Crystal record: Mn2SSe (C222)

The starting structure is that of MnS (F-43m), with 1/2 of the S replaced by Se in one ordered arrangement.

Method
The geometry is from PBE (Quantum ESPRESSO, 40 Ry cutoff) under symmetry constraints. Single-point runs followed with the hybrid HSE06 (VASP) and TPSS (VASP).

Computing times, on virtual CPUs of a shared server
Method | k-points | One run
PBE (Quantum ESPRESSO) | 5×5×5 | 3.2 min on 6 CPUs
TPSS (VASP) | 5×5×5 | not given
HSE06 (VASP) | 3×3×3 | not given
One run is the wall time to compute the 8-atom cell from scratch, at fixed geometry with those k-points, plus any analysis of its bands, orbitals and charges, which differs between methods.

The HSE06 k-mesh misses a band edge, which was reached by a step of 0.10 eV along the PBE bands. The formation energy's elemental references include antiferromagnetic fcc Mn and the S8 molecule. Bulk Mn2SSe was computed with one antiparallel order, which can lower its symmetry. At its relaxed geometry under PBE, the parallel order ends about 340 meV per magnetic atom higher, and no other order was tried.

Structure
The crystal is orthorhombic (C222). Its 8-atom cell in POSCAR format:
Mn2SSe
1.0
0 0 -5.6713
0 -5.5772 0
-5.6773 -2.7886 -2.8357
S Mn Se
2 4 2
Direct
0 0 0
0.5 0.5 0
0.1345 0.1345 0.2309
0.8655 0.3655 0.7691
0.6345 0.6345 0.2309
0.3655 0.8655 0.7691
0.75 0.25 0.5
0.25 0.75 0.5

Mn has 2 S at 2.38 and 2 Se at 2.51 Å.

Properties
Method | Band gap (eV) | Formation energy (eV/atom) | Volume per atom (Å³) | Harmonic-mean electron mass (m_e)
PBE | 1.16 | −0.583 | 22.45 | 1.194
HSE06 | 3.04 | n/a | n/a | n/a
TPSS | 1.32 | n/a | n/a | 1.090

In PBE the gap is indirect; the conduction edge is mainly Mn d. In GPAW, PBE gives a formation energy of −0.527 eV/atom.

Stability
The machine-learned potential SevenNet-l3i5 relaxes the crystal into a higher symmetry, or very nearly so.